Relaxed structures: YFeO3

Biaxial strain was applied to YFeO3 in the (0001) plane. Positive strain is tensile. Indices refer to the conventional cell of the ordered crystal (P63/mmc). The atoms and the rest of the lattice relaxed, so that the only stress is the imposed one.

YFeO3 (P63/mmc), spin-polarized, not the ground state, unstable to distortion according to a learned potential, relaxed in r2SCAN (VASP):
{"group": "P6_3/mmc", "cell": {"a": 3.545, "c": 11.619}, "sites": [["Fe", "2c", "1/3", "2/3", 0.25], ["O", "2b", 0, 0, 0.25], ["O", "4f", "1/3", "2/3", 0.0849], ["Y", "2a", 0, 0, 0]]}

YFeO3 (P63/mmc), spin-polarized, not the ground state, unstable to distortion according to a learned potential, relaxed in PBEsol (Quantum ESPRESSO):
{"group": "P6_3/mmc", "cell": {"a": 3.568, "c": 11.063}, "sites": [["Fe", "2c", "1/3", "2/3", 0.25], ["O", "2b", 0, 0, 0.25], ["O", "4f", "1/3", "2/3", 0.0836], ["Y", "2a", 0, 0, 0]]}

YFeO3 (P63/mmc), spin-polarized, not the ground state, unstable to distortion according to a learned potential, relaxed in LDA (VASP) (doubtful):
{"group": "P6_3/mmc", "cell": {"a": 3.487, "c": 11.052}, "sites": [["Fe", "2c", "1/3", "2/3", 0.25], ["O", "2b", 0, 0, 0.25], ["O", "4f", "1/3", "2/3", 0.0858], ["Y", "2a", 0, 0, 0]]}

YFeO3 (P63/mmc), +1.5% biaxial strain in the (0001) plane, spin-polarized, not the ground state, relaxed in r2SCAN (VASP):
{"group": "P6_3/mmc", "cell": {"a": 3.598, "c": 11.407}, "sites": [["Fe", "2c", "1/3", "2/3", 0.25], ["O", "2b", 0, 0, 0.25], ["O", "4f", "1/3", "2/3", 0.0834], ["Y", "2a", 0, 0, 0]]}

YFeO3 (P63/mmc), +1.5% biaxial strain in the (0001) plane, spin-polarized, not the ground state, relaxed in PBEsol (Quantum ESPRESSO):
{"group": "P6_3/mmc", "cell": {"a": 3.622, "c": 10.832}, "sites": [["Fe", "2c", "1/3", "2/3", 0.25], ["O", "2b", 0, 0, 0.25], ["O", "4f", "1/3", "2/3", 0.0817], ["Y", "2a", 0, 0, 0]]}

YFeO3 (P63/mmc), +1.5% biaxial strain in the (0001) plane, spin-polarized, not the ground state, relaxed in LDA (VASP) (doubtful):
{"group": "P6_3/mmc", "cell": {"a": 3.538, "c": 10.841}, "sites": [["Fe", "2c", "1/3", "2/3", 0.25], ["O", "2b", 0, 0, 0.25], ["O", "4f", "1/3", "2/3", 0.0838], ["Y", "2a", 0, 0, 0]]}

YFeO3 (P63/mmc), +3% biaxial strain in the (0001) plane, spin-polarized, not the ground state, relaxed in r2SCAN (VASP):
{"group": "P6_3/mmc", "cell": {"a": 3.651, "c": 11.196}, "sites": [["Fe", "2c", "1/3", "2/3", 0.25], ["O", "2b", 0, 0, 0.25], ["O", "4f", "1/3", "2/3", 0.0817], ["Y", "2a", 0, 0, 0]]}

YFeO3 (P63/mmc), +3% biaxial strain in the (0001) plane, spin-polarized, not the ground state, relaxed in PBEsol (Quantum ESPRESSO):
{"group": "P6_3/mmc", "cell": {"a": 3.675, "c": 10.624}, "sites": [["Fe", "2c", "1/3", "2/3", 0.25], ["O", "2b", 0, 0, 0.25], ["O", "4f", "1/3", "2/3", 0.0796], ["Y", "2a", 0, 0, 0]]}

YFeO3 (P63/mmc), +3% biaxial strain in the (0001) plane, spin-polarized, not the ground state, relaxed in LDA (VASP) (doubtful):
{"group": "P6_3/mmc", "cell": {"a": 3.59, "c": 10.643}, "sites": [["Fe", "2c", "1/3", "2/3", 0.25], ["O", "2b", 0, 0, 0.25], ["O", "4f", "1/3", "2/3", 0.0816], ["Y", "2a", 0, 0, 0]]}

YFeO3 (P63/mmc), +4.5% biaxial strain in the (0001) plane, spin-polarized, not the ground state, relaxed in r2SCAN (VASP):
{"group": "P6_3/mmc", "cell": {"a": 3.704, "c": 10.985}, "sites": [["Fe", "2c", "1/3", "2/3", 0.25], ["O", "2b", 0, 0, 0.25], ["O", "4f", "1/3", "2/3", 0.0799], ["Y", "2a", 0, 0, 0]]}

YFeO3 (P63/mmc), +4.5% biaxial strain in the (0001) plane, spin-polarized, not the ground state, relaxed in PBEsol (Quantum ESPRESSO):
{"group": "P6_3/mmc", "cell": {"a": 3.729, "c": 10.429}, "sites": [["Fe", "2c", "1/3", "2/3", 0.25], ["O", "2b", 0, 0, 0.25], ["O", "4f", "1/3", "2/3", 0.0775], ["Y", "2a", 0, 0, 0]]}

YFeO3 (P63/mmc), +4.5% biaxial strain in the (0001) plane, spin-polarized, not the ground state, relaxed in LDA (VASP) (doubtful):
{"group": "P6_3/mmc", "cell": {"a": 3.643, "c": 10.452}, "sites": [["Fe", "2c", "1/3", "2/3", 0.25], ["O", "2b", 0, 0, 0.25], ["O", "4f", "1/3", "2/3", 0.0793], ["Y", "2a", 0, 0, 0]]}

YFeO3 (P63/mmc), +4.5% biaxial strain in the (0001) plane, other dimensions held, spin-polarized, not the ground state, relaxed in r2SCAN (VASP):
{"group": "P6_3/mmc", "cell": {"a": 3.704, "c": 11.619}, "sites": [["Fe", "2c", "1/3", "2/3", 0.25], ["O", "2b", 0, 0, 0.25], ["O", "4f", "1/3", "2/3", 0.0837], ["Y", "2a", 0, 0, 0]]}

YFeO3 (P63/mmc), +4.5% biaxial strain in the (0001) plane, other dimensions held, spin-polarized, not the ground state, relaxed in PBEsol (Quantum ESPRESSO):
{"group": "P6_3/mmc", "cell": {"a": 3.729, "c": 11.057}, "sites": [["Fe", "2c", "1/3", "2/3", 0.25], ["O", "2b", 0, 0, 0.25], ["O", "4f", "1/3", "2/3", 0.0816], ["Y", "2a", 0, 0, 0]]}

YFeO3 (P63/mmc), +4.5% biaxial strain in the (0001) plane, other dimensions held, spin-polarized, not the ground state, relaxed in LDA (VASP) (doubtful):
{"group": "P6_3/mmc", "cell": {"a": 3.643, "c": 11.055}, "sites": [["Fe", "2c", "1/3", "2/3", 0.25], ["O", "2b", 0, 0, 0.25], ["O", "4f", "1/3", "2/3", 0.084], ["Y", "2a", 0, 0, 0]]}
